Relaxed structures: ScVO4

In ScVO4, every Sc atom was replaced by Ga or In. Each began in the structure of ScVO4, and the atoms and the lattice relaxed within its symmetry.

ScVO4 (I41/a), relaxed in r2SCAN (VASP):
{"group": "I4_1/a", "origin": 2, "cell": {"a": 4.865, "c": 10.632}, "sites": [["O", "16f", 0.1616, 0.489, 0.7925], ["Sc", "4b", 0, 0.25, 0.625], ["V", "4a", 0, 0.25, 0.125]]}

InVO4 (I41/a), held on the lattice of ScVO4, relaxed in r2SCAN (VASP):
{"group": "I4_1/a", "origin": 2, "cell": {"a": 4.865, "c": 10.632}, "sites": [["In", "4b", 0, 0.25, 0.625], ["O", "16f", 0.1625, 0.4934, 0.7915], ["V", "4a", 0, 0.25, 0.125]]}

InVO4 (I41/a), held on the lattice of ScVO4, relaxed in PBEsol (VASP):
{"group": "I4_1/a", "origin": 2, "cell": {"a": 4.845, "c": 10.555}, "sites": [["In", "4b", 0, 0.25, 0.625], ["O", "16f", 0.1634, 0.4937, 0.7905], ["V", "4a", 0, 0.25, 0.125]]}

InVO4 (I41/a), held on the lattice of ScVO4, relaxed in HSE06 (VASP):
{"group": "I4_1/a", "origin": 2, "cell": {"a": 4.848, "c": 10.654}, "sites": [["In", "4b", 0, 0.25, 0.625], ["O", "16f", 0.1603, 0.4934, 0.7927], ["V", "4a", 0, 0.25, 0.125]]}
